Relaxed structures: PbCdSnTe3

In PbCdSnTe3, every Cd atom was replaced by Be, Mg or Zn. Each began in the structure of PbCdSnTe3, and the atoms and the lattice relaxed within its symmetry.

PbCdSnTe3 (Imm2), relaxed in PBEsol (our DFT code):
{"group": "Imm2", "cell": {"a": 4.423, "b": 6.292, "c": 13.134}, "sites": [["Cd", "2b", 0, 0.5, 0.3356], ["Pb", "2b", 0, 0.5, 0.002], ["Sn", "2b", 0, 0.5, 0.6655], ["Te", "2a", 0, 0, 0.3277], ["Te", "2a", 0, 0, 0.6792], ["Te", "2a", 0, 0, 0.99]]}

PbCdSnTe3 (Imm2), relaxed in HSEsol (our DFT code):
{"group": "Imm2", "cell": {"a": 4.418, "b": 6.303, "c": 13.124}, "sites": [["Cd", "2b", 0, 0.5, 0.3363], ["Pb", "2b", 0, 0.5, 0.0018], ["Sn", "2b", 0, 0.5, 0.667], ["Te", "2a", 0, 0, 0.3273], ["Te", "2a", 0, 0, 0.6787], ["Te", "2a", 0, 0, 0.9889]]}

PbCdSnTe3 (Imm2), relaxed in LDA (CP2K):
{"group": "Imm2", "cell": {"a": 4.394, "b": 6.22, "c": 13.03}, "sites": [["Cd", "2b", 0, 0.5, 0.3352], ["Pb", "2b", 0, 0.5, 0.0017], ["Sn", "2b", 0, 0.5, 0.6659], ["Te", "2a", 0, 0, 0.3289], ["Te", "2a", 0, 0, 0.677], ["Te", "2a", 0, 0, 0.9913]]}

PbBeSnTe3 (Imm2), unstable to distortion according to a learned potential, relaxed in r2SCAN (our DFT code) (doubtful: it relaxed to a cell whose proportions differ from the given one's by over 8%):
{"group": "Imm2", "cell": {"a": 4.201, "b": 6.255, "c": 14.486}, "sites": [["Be", "2b", 0, 0.5, 0.3727], ["Pb", "2b", 0, 0.5, 0.0116], ["Sn", "2b", 0, 0.5, 0.6794], ["Te", "2a", 0, 0, 0.3196], ["Te", "2a", 0, 0, 0.6635], ["Te", "2a", 0, 0, 0.9533]]}

PbBeSnTe3 (Imm2), unstable to distortion according to a learned potential, relaxed in HSEsol (our DFT code):
{"group": "Imm2", "cell": {"a": 4.082, "b": 6.195, "c": 13.261}, "sites": [["Be", "2b", 0, 0.5, 0.3446], ["Pb", "2b", 0, 0.5, 0.0113], ["Sn", "2b", 0, 0.5, 0.6683], ["Te", "2a", 0, 0, 0.3258], ["Te", "2a", 0, 0, 0.6925], ["Te", "2a", 0, 0, 0.9575]]}

PbMgSnTe3 (Imm2), relaxed in PBEsol (our DFT code):
{"group": "Imm2", "cell": {"a": 4.4, "b": 6.281, "c": 13.159}, "sites": [["Mg", "2b", 0, 0.5, 0.3347], ["Pb", "2b", 0, 0.5, 0.0022], ["Sn", "2b", 0, 0.5, 0.6656], ["Te", "2a", 0, 0, 0.3285], ["Te", "2a", 0, 0, 0.6821], ["Te", "2a", 0, 0, 0.9869]]}

PbMgSnTe3 (Imm2), relaxed in HSEsol (our DFT code):
{"group": "Imm2", "cell": {"a": 4.389, "b": 6.275, "c": 13.152}, "sites": [["Mg", "2b", 0, 0.5, 0.3349], ["Pb", "2b", 0, 0.5, 0.0022], ["Sn", "2b", 0, 0.5, 0.6665], ["Te", "2a", 0, 0, 0.3283], ["Te", "2a", 0, 0, 0.6818], ["Te", "2a", 0, 0, 0.9862]]}

PbZnSnTe3 (Imm2), unstable to distortion according to a learned potential, relaxed in PBEsol (our DFT code):
{"group": "Imm2", "cell": {"a": 4.286, "b": 6.241, "c": 12.996}, "sites": [["Pb", "2b", 0, 0.5, 0.0056], ["Sn", "2b", 0, 0.5, 0.6633], ["Te", "2a", 0, 0, 0.3275], ["Te", "2a", 0, 0, 0.6894], ["Te", "2a", 0, 0, 0.9782], ["Zn", "2b", 0, 0.5, 0.336]]}

PbZnSnTe3 (Imm2), unstable to distortion according to a learned potential, relaxed in HSEsol (our DFT code):
{"group": "Imm2", "cell": {"a": 4.278, "b": 6.257, "c": 13.018}, "sites": [["Pb", "2b", 0, 0.5, 0.0055], ["Sn", "2b", 0, 0.5, 0.6658], ["Te", "2a", 0, 0, 0.3267], ["Te", "2a", 0, 0, 0.6873], ["Te", "2a", 0, 0, 0.9766], ["Zn", "2b", 0, 0.5, 0.3381]]}

PbZnSnTe3 (Imm2), unstable to distortion according to a learned potential, relaxed in LDA (CP2K):
{"group": "Imm2", "cell": {"a": 4.263, "b": 6.169, "c": 12.872}, "sites": [["Pb", "2b", 0, 0.5, 0.0055], ["Sn", "2b", 0, 0.5, 0.6635], ["Te", "2a", 0, 0, 0.3285], ["Te", "2a", 0, 0, 0.6873], ["Te", "2a", 0, 0, 0.9794], ["Zn", "2b", 0, 0.5, 0.3359]]}

PbZnSnTe3 (Imm2), held on the lattice of PbCdSnTe3, relaxed in PBEsol (our DFT code):
{"group": "Imm2", "cell": {"a": 4.423, "b": 6.292, "c": 13.135}, "sites": [["Pb", "2b", 0, 0.5, 0.0064], ["Sn", "2b", 0, 0.5, 0.6664], ["Te", "2a", 0, 0, 0.3258], ["Te", "2a", 0, 0, 0.6856], ["Te", "2a", 0, 0, 0.9757], ["Zn", "2b", 0, 0.5, 0.3402]]}

PbZnSnTe3 (Imm2), held on the lattice of PbCdSnTe3, relaxed in r2SCAN (our DFT code):
{"group": "Imm2", "cell": {"a": 4.472, "b": 6.393, "c": 13.35}, "sites": [["Pb", "2b", 0, 0.5, 0.009], ["Sn", "2b", 0, 0.5, 0.6723], ["Te", "2a", 0, 0, 0.3212], ["Te", "2a", 0, 0, 0.6749], ["Te", "2a", 0, 0, 0.9693], ["Zn", "2b", 0, 0.5, 0.3534]]}

PbZnSnTe3 (Imm2), held on the lattice of PbCdSnTe3, relaxed in HSEsol (our DFT code):
{"group": "Imm2", "cell": {"a": 4.418, "b": 6.303, "c": 13.121}, "sites": [["Pb", "2b", 0, 0.5, 0.0073], ["Sn", "2b", 0, 0.5, 0.6702], ["Te", "2a", 0, 0, 0.3234], ["Te", "2a", 0, 0, 0.6795], ["Te", "2a", 0, 0, 0.9722], ["Zn", "2b", 0, 0.5, 0.3474]]}
